Relaxed structures: Al2Cu

In Al2Cu, every Al atom was replaced by Ga, Ru or Ir. Each began in the structure of Al2Cu, and the atoms and the lattice relaxed within its symmetry.

Ga2Cu (P4/mmm), unstable to distortion according to a learned potential, relaxed in PBEsol (VASP):
{"group": "P4/mmm", "cell": {"a": 4.108, "c": 2.861}, "sites": [["Cu", "1a", 0, 0, 0], ["Ga", "2e", 0, 0.5, 0.5]]}

Ru2Cu (P4/mmm), unstable to distortion according to a learned potential, relaxed in PBEsol (VASP):
{"group": "P4/mmm", "cell": {"a": 4.223, "c": 2.499}, "sites": [["Cu", "1a", 0, 0, 0], ["Ru", "2e", 0, 0.5, 0.5]]}

Ga2Cu (P4/mmm), held on the lattice of Al2Cu, relaxed in PBEsol (VASP):
{"group": "P4/mmm", "cell": {"a": 4.086, "c": 2.849}, "sites": [["Cu", "1a", 0, 0, 0], ["Ga", "2e", 0, 0.5, 0.5]]}
